Relaxed structures: ZrPd5Ga

A uniaxial stress strained ZrPd5Ga along [001]. Positive strain is tensile. Indices refer to the conventional cell of the ordered crystal (P4/mmm). The atoms and the rest of the lattice relaxed, so that the only stress is the imposed one.

ZrPd5Ga (P4/mmm), relaxed in PBEsol:
{"group": "P4/mmm", "cell": {"a": 3.991, "c": 6.936}, "sites": [["Ga", "1d", 0.5, 0.5, 0.5], ["Pd", "1c", 0.5, 0.5, 0], ["Pd", "4i", 0, 0.5, 0.2822], ["Zr", "1a", 0, 0, 0]]}

ZrPd5Ga (P4/mmm), relaxed in r2SCAN+SOC:
{"group": "P4/mmm", "cell": {"a": 4.017, "c": 6.98}, "sites": [["Ga", "1d", 0.5, 0.5, 0.5], ["Pd", "1c", 0.5, 0.5, 0], ["Pd", "4i", 0, 0.5, 0.2827], ["Zr", "1a", 0, 0, 0]]}

ZrPd5Ga (P4/mmm), relaxed in HSE06:
{"group": "P4/mmm", "cell": {"a": 4.017, "c": 6.971}, "sites": [["Ga", "1d", 0.5, 0.5, 0.5], ["Pd", "1c", 0.5, 0.5, 0], ["Pd", "4i", 0, 0.5, 0.2822], ["Zr", "1a", 0, 0, 0]]}

ZrPd5Ga (P4/mmm), relaxed in HISS:
{"group": "P4/mmm", "cell": {"a": 4.013, "c": 6.948}, "sites": [["Ga", "1d", 0.5, 0.5, 0.5], ["Pd", "1c", 0.5, 0.5, 0], ["Pd", "4i", 0, 0.5, 0.2828], ["Zr", "1a", 0, 0, 0]]}

ZrPd5Ga (P4/mmm), -2% uniaxial strain along [001], relaxed in r2SCAN:
{"group": "P4/mmm", "cell": {"a": 4.049, "c": 6.838}, "sites": [["Ga", "1d", 0.5, 0.5, 0.5], ["Pd", "1c", 0.5, 0.5, 0], ["Pd", "4i", 0, 0.5, 0.283], ["Zr", "1a", 0, 0, 0]]}

ZrPd5Ga (P4/mmm), -2% uniaxial strain along [001], relaxed in PBEsol:
{"group": "P4/mmm", "cell": {"a": 4.021, "c": 6.797}, "sites": [["Ga", "1d", 0.5, 0.5, 0.5], ["Pd", "1c", 0.5, 0.5, 0], ["Pd", "4i", 0, 0.5, 0.2826], ["Zr", "1a", 0, 0, 0]]}

ZrPd5Ga (P4/mmm), -2% uniaxial strain along [001], relaxed in r2SCAN+SOC:
{"group": "P4/mmm", "cell": {"a": 4.048, "c": 6.841}, "sites": [["Ga", "1d", 0.5, 0.5, 0.5], ["Pd", "1c", 0.5, 0.5, 0], ["Pd", "4i", 0, 0.5, 0.283], ["Zr", "1a", 0, 0, 0]]}

ZrPd5Ga (P4/mmm), -2% uniaxial strain along [001], relaxed in HSE06:
{"group": "P4/mmm", "cell": {"a": 4.045, "c": 6.831}, "sites": [["Ga", "1d", 0.5, 0.5, 0.5], ["Pd", "1c", 0.5, 0.5, 0], ["Pd", "4i", 0, 0.5, 0.2827], ["Zr", "1a", 0, 0, 0]]}

ZrPd5Ga (P4/mmm), -2% uniaxial strain along [001], relaxed in HISS:
{"group": "P4/mmm", "cell": {"a": 4.041, "c": 6.81}, "sites": [["Ga", "1d", 0.5, 0.5, 0.5], ["Pd", "1c", 0.5, 0.5, 0], ["Pd", "4i", 0, 0.5, 0.2833], ["Zr", "1a", 0, 0, 0]]}

ZrPd5Ga (P4/mmm), -1% uniaxial strain along [001], relaxed in r2SCAN:
{"group": "P4/mmm", "cell": {"a": 4.034, "c": 6.907}, "sites": [["Ga", "1d", 0.5, 0.5, 0.5], ["Pd", "1c", 0.5, 0.5, 0], ["Pd", "4i", 0, 0.5, 0.2828], ["Zr", "1a", 0, 0, 0]]}

ZrPd5Ga (P4/mmm), -1% uniaxial strain along [001], relaxed in PBEsol:
{"group": "P4/mmm", "cell": {"a": 4.006, "c": 6.866}, "sites": [["Ga", "1d", 0.5, 0.5, 0.5], ["Pd", "1c", 0.5, 0.5, 0], ["Pd", "4i", 0, 0.5, 0.2824], ["Zr", "1a", 0, 0, 0]]}

ZrPd5Ga (P4/mmm), -1% uniaxial strain along [001], relaxed in r2SCAN+SOC:
{"group": "P4/mmm", "cell": {"a": 4.033, "c": 6.911}, "sites": [["Ga", "1d", 0.5, 0.5, 0.5], ["Pd", "1c", 0.5, 0.5, 0], ["Pd", "4i", 0, 0.5, 0.2829], ["Zr", "1a", 0, 0, 0]]}

ZrPd5Ga (P4/mmm), -1% uniaxial strain along [001], relaxed in HSE06:
{"group": "P4/mmm", "cell": {"a": 4.031, "c": 6.901}, "sites": [["Ga", "1d", 0.5, 0.5, 0.5], ["Pd", "1c", 0.5, 0.5, 0], ["Pd", "4i", 0, 0.5, 0.2824], ["Zr", "1a", 0, 0, 0]]}

ZrPd5Ga (P4/mmm), -1% uniaxial strain along [001], relaxed in HISS:
{"group": "P4/mmm", "cell": {"a": 4.027, "c": 6.88}, "sites": [["Ga", "1d", 0.5, 0.5, 0.5], ["Pd", "1c", 0.5, 0.5, 0], ["Pd", "4i", 0, 0.5, 0.2831], ["Zr", "1a", 0, 0, 0]]}

ZrPd5Ga (P4/mmm), +1% uniaxial strain along [001], relaxed in r2SCAN:
{"group": "P4/mmm", "cell": {"a": 4.003, "c": 7.047}, "sites": [["Ga", "1d", 0.5, 0.5, 0.5], ["Pd", "1c", 0.5, 0.5, 0], ["Pd", "4i", 0, 0.5, 0.2825], ["Zr", "1a", 0, 0, 0]]}

ZrPd5Ga (P4/mmm), +1% uniaxial strain along [001], relaxed in PBEsol:
{"group": "P4/mmm", "cell": {"a": 3.976, "c": 7.005}, "sites": [["Ga", "1d", 0.5, 0.5, 0.5], ["Pd", "1c", 0.5, 0.5, 0], ["Pd", "4i", 0, 0.5, 0.2819], ["Zr", "1a", 0, 0, 0]]}

ZrPd5Ga (P4/mmm), +1% uniaxial strain along [001], relaxed in r2SCAN+SOC:
{"group": "P4/mmm", "cell": {"a": 4.002, "c": 7.05}, "sites": [["Ga", "1d", 0.5, 0.5, 0.5], ["Pd", "1c", 0.5, 0.5, 0], ["Pd", "4i", 0, 0.5, 0.2825], ["Zr", "1a", 0, 0, 0]]}

ZrPd5Ga (P4/mmm), +1% uniaxial strain along [001], relaxed in HSE06:
{"group": "P4/mmm", "cell": {"a": 4.003, "c": 7.041}, "sites": [["Ga", "1d", 0.5, 0.5, 0.5], ["Pd", "1c", 0.5, 0.5, 0], ["Pd", "4i", 0, 0.5, 0.2819], ["Zr", "1a", 0, 0, 0]]}

ZrPd5Ga (P4/mmm), +1% uniaxial strain along [001], relaxed in HISS:
{"group": "P4/mmm", "cell": {"a": 3.999, "c": 7.019}, "sites": [["Ga", "1d", 0.5, 0.5, 0.5], ["Pd", "1c", 0.5, 0.5, 0], ["Pd", "4i", 0, 0.5, 0.2826], ["Zr", "1a", 0, 0, 0]]}

ZrPd5Ga (P4/mmm), +2% uniaxial strain along [001], relaxed in r2SCAN:
{"group": "P4/mmm", "cell": {"a": 3.989, "c": 7.117}, "sites": [["Ga", "1d", 0.5, 0.5, 0.5], ["Pd", "1c", 0.5, 0.5, 0], ["Pd", "4i", 0, 0.5, 0.2821], ["Zr", "1a", 0, 0, 0]]}

ZrPd5Ga (P4/mmm), +2% uniaxial strain along [001], relaxed in PBEsol:
{"group": "P4/mmm", "cell": {"a": 3.962, "c": 7.075}, "sites": [["Ga", "1d", 0.5, 0.5, 0.5], ["Pd", "1c", 0.5, 0.5, 0], ["Pd", "4i", 0, 0.5, 0.2815], ["Zr", "1a", 0, 0, 0]]}

ZrPd5Ga (P4/mmm), +2% uniaxial strain along [001], relaxed in r2SCAN+SOC:
{"group": "P4/mmm", "cell": {"a": 3.988, "c": 7.12}, "sites": [["Ga", "1d", 0.5, 0.5, 0.5], ["Pd", "1c", 0.5, 0.5, 0], ["Pd", "4i", 0, 0.5, 0.2821], ["Zr", "1a", 0, 0, 0]]}

ZrPd5Ga (P4/mmm), +2% uniaxial strain along [001], relaxed in HSE06:
{"group": "P4/mmm", "cell": {"a": 3.99, "c": 7.11}, "sites": [["Ga", "1d", 0.5, 0.5, 0.5], ["Pd", "1c", 0.5, 0.5, 0], ["Pd", "4i", 0, 0.5, 0.2816], ["Zr", "1a", 0, 0, 0]]}

ZrPd5Ga (P4/mmm), +2% uniaxial strain along [001], relaxed in HISS:
{"group": "P4/mmm", "cell": {"a": 3.986, "c": 7.088}, "sites": [["Ga", "1d", 0.5, 0.5, 0.5], ["Pd", "1c", 0.5, 0.5, 0], ["Pd", "4i", 0, 0.5, 0.2823], ["Zr", "1a", 0, 0, 0]]}

ZrPd5Ga (P4/mmm), +2% uniaxial strain along [001], other dimensions held, relaxed in r2SCAN:
{"group": "P4/mmm", "cell": {"a": 4.018, "c": 7.117}, "sites": [["Ga", "1d", 0.5, 0.5, 0.5], ["Pd", "1c", 0.5, 0.5, 0], ["Pd", "4i", 0, 0.5, 0.2817], ["Zr", "1a", 0, 0, 0]]}

ZrPd5Ga (P4/mmm), +2% uniaxial strain along [001], other dimensions held, relaxed in PBEsol:
{"group": "P4/mmm", "cell": {"a": 3.991, "c": 7.075}, "sites": [["Ga", "1d", 0.5, 0.5, 0.5], ["Pd", "1c", 0.5, 0.5, 0], ["Pd", "4i", 0, 0.5, 0.2811], ["Zr", "1a", 0, 0, 0]]}

ZrPd5Ga (P4/mmm), +2% uniaxial strain along [001], other dimensions held, relaxed in r2SCAN+SOC:
{"group": "P4/mmm", "cell": {"a": 4.017, "c": 7.12}, "sites": [["Ga", "1d", 0.5, 0.5, 0.5], ["Pd", "1c", 0.5, 0.5, 0], ["Pd", "4i", 0, 0.5, 0.2817], ["Zr", "1a", 0, 0, 0]]}

ZrPd5Ga (P4/mmm), +2% uniaxial strain along [001], other dimensions held, relaxed in HSE06:
{"group": "P4/mmm", "cell": {"a": 4.017, "c": 7.11}, "sites": [["Ga", "1d", 0.5, 0.5, 0.5], ["Pd", "1c", 0.5, 0.5, 0], ["Pd", "4i", 0, 0.5, 0.2811], ["Zr", "1a", 0, 0, 0]]}

ZrPd5Ga (P4/mmm), +2% uniaxial strain along [001], other dimensions held, relaxed in HISS:
{"group": "P4/mmm", "cell": {"a": 4.013, "c": 7.088}, "sites": [["Ga", "1d", 0.5, 0.5, 0.5], ["Pd", "1c", 0.5, 0.5, 0], ["Pd", "4i", 0, 0.5, 0.2818], ["Zr", "1a", 0, 0, 0]]}
